Crystal record: NaBO2 (Cc)

NaBO2 was modelled from AgBO2 (Cc) by replacing Ag by Na.

Method
The geometry is from r2SCAN (our DFT code, 500 eV cutoff) under symmetry constraints. Single-point runs followed with G0W0@r2SCAN (VASP). Values from PBEsol (our DFT code) follow a separate relaxation.

Computing times, on virtual CPUs of a shared AMD EPYC server
Method | k-points | One run
r2SCAN (our DFT code) | 7×7×6 | 63 s on 1 CPU
PBEsol (our DFT code) | 7×7×6 | 44 s on 1 CPU
MGGAC (VASP) | 7×7×6 | not given
mBJ (VASP) | 7×7×6 | not given
M11 (VASP) | 4×4×3 | not given
HSE06 (our DFT code) | 4×4×3 | 25 s on 1 CPU
G0W0@r2SCAN (VASP) | 5×5×3 | not given
evGW0@r2SCAN (VASP) | 4×4×3 | not given
G0W0+BSE (VASP) | 6×6×6 | not given
One run is the wall time to compute the 8-atom cell from scratch, at fixed geometry with those k-points, plus any analysis of its bands, orbitals and charges, which differs between methods. The time of a method with +BSE in its name includes its semilocal bands and screening, but not the run whose gap it borrows.

An atom moved by 0.8 Å as the cell relaxed, so its bonds may not be those that it was built with. To within 0.02 Å, the relaxed crystal has the higher symmetry Cmc21. In a test of crystals so near a higher symmetry, about one in twenty had stopped over 1 meV per atom short of its minimum. The G0W0@r2SCAN gap is rough, as its basis and k-mesh aren't fully converged.

Structure
The crystal is monoclinic (Cc). Its primitive cell in POSCAR format:
NaBO2
1.0
1.9735 -5.8139 0.1845
1.9735 5.8139 0.1845
-0.4154 0 4.4424
B O Na
2 4 2
Direct
0.8131 0.9314 0.4283
0.9314 0.8131 0.9283
0.8363 0.9084 0.74
0.9084 0.8363 0.24
0.7028 0.0413 0.3474
0.0413 0.7028 0.8474
0.6443 0.0998 0.8606
0.0998 0.6443 0.3607

Properties
Property | Method and value
Band gap (eV) | r2SCAN gives 4.79, G0W0@r2SCAN gives 7.27, PBEsol gives 4.24
Formation energy (eV/atom) | r2SCAN gives −2.391, PBEsol gives −2.257
Volume per atom (Å³) | r2SCAN gives 12.85, PBEsol gives 13.16
Mean static permittivity | r2SCAN gives 4.0, PBEsol gives 4.1

In r2SCAN the gap is direct; the valence edge is mainly O p; the conduction edge is mainly Na s and O s. The self-consistent evGW0@r2SCAN in the program VASP gives a band gap of 7.74 eV. M11 typically makes a semiconductor's gap 4.2 eV too wide. The hybrid M11 in the program VASP disagrees on the band gap, giving 10.88 eV. r2SCAN+D3(BJ) in our DFT code has no result, as it relaxes the parent to another structure. Excitons were added by the Bethe-Salpeter equation (G0W0+BSE, in VASP), on r2SCAN bands moved rigidly to the gap of G0W0@r2SCAN. In tests, such excitons' binding energies lay 10 to 90% above those of published calculations. The ions are held still. In a polar crystal their screening weakens the real binding, at times severalfold if it is well under 1 eV. The equation's k-mesh and limited bands can put its refractive index 5% off, or 10% near the absorption edge. Too narrow a borrowed gap puts the excitons too low by as much, and an index too high. In G0W0+BSE, the lowest direct exciton's binding energy is 1.49 eV, the lowest bright exciton's energy is 5.78 eV and the mean refractive index at 589 nm is 1.51. The binding energy counts from the smallest direct gap, and that exciton is bright.

Stability
At 0 K, r2SCAN finds no imaginary vibration at the zone centre.